Relaxed structures: V2AlC

Hydrostatic pressure was applied to V2AlC. The atoms and the lattice relaxed at each pressure.

V2AlC (P63/mmc), at 3 GPa, relaxed in PBEsol (our DFT code):
{"group": "P6_3/mmc", "cell": {"a": 2.863, "c": 12.958}, "sites": [["Al", "2c", "1/3", "2/3", 0.25], ["C", "2a", 0, 0, 0], ["V", "4f", "1/3", "2/3", 0.5856]]}

V2AlC (P63/mmc), at 3 GPa, relaxed in LDA (VASP):
{"group": "P6_3/mmc", "cell": {"a": 2.851, "c": 12.856}, "sites": [["Al", "2c", "1/3", "2/3", 0.25], ["C", "2a", 0, 0, 0], ["V", "4f", "1/3", "2/3", 0.586]]}

V2AlC (P63/mmc), at 6 GPa, relaxed in PBEsol (our DFT code):
{"group": "P6_3/mmc", "cell": {"a": 2.849, "c": 12.896}, "sites": [["Al", "2c", "1/3", "2/3", 0.25], ["C", "2a", 0, 0, 0], ["V", "4f", "1/3", "2/3", 0.5861]]}

V2AlC (P63/mmc), at 6 GPa, relaxed in LDA (VASP):
{"group": "P6_3/mmc", "cell": {"a": 2.838, "c": 12.797}, "sites": [["Al", "2c", "1/3", "2/3", 0.25], ["C", "2a", 0, 0, 0], ["V", "4f", "1/3", "2/3", 0.5865]]}

V2AlC (P63/mmc), at 9 GPa, relaxed in PBEsol (our DFT code):
{"group": "P6_3/mmc", "cell": {"a": 2.836, "c": 12.839}, "sites": [["Al", "2c", "1/3", "2/3", 0.25], ["C", "2a", 0, 0, 0], ["V", "4f", "1/3", "2/3", 0.5865]]}

V2AlC (P63/mmc), at 9 GPa, relaxed in LDA (VASP):
{"group": "P6_3/mmc", "cell": {"a": 2.825, "c": 12.742}, "sites": [["Al", "2c", "1/3", "2/3", 0.25], ["C", "2a", 0, 0, 0], ["V", "4f", "1/3", "2/3", 0.5869]]}

V2AlC (P63/mmc), at 12 GPa, relaxed in PBEsol (our DFT code):
{"group": "P6_3/mmc", "cell": {"a": 2.823, "c": 12.785}, "sites": [["Al", "2c", "1/3", "2/3", 0.25], ["C", "2a", 0, 0, 0], ["V", "4f", "1/3", "2/3", 0.5869]]}

V2AlC (P63/mmc), at 12 GPa, relaxed in LDA (VASP):
{"group": "P6_3/mmc", "cell": {"a": 2.813, "c": 12.692}, "sites": [["Al", "2c", "1/3", "2/3", 0.25], ["C", "2a", 0, 0, 0], ["V", "4f", "1/3", "2/3", 0.5873]]}

V2AlC (P63/mmc), at 12 GPa, relaxed in r2SCAN (our DFT code):
{"group": "P6_3/mmc", "cell": {"a": 2.83, "c": 12.88}, "sites": [["Al", "2c", "1/3", "2/3", 0.25], ["C", "2a", 0, 0, 0], ["V", "4f", "1/3", "2/3", 0.5874]]}
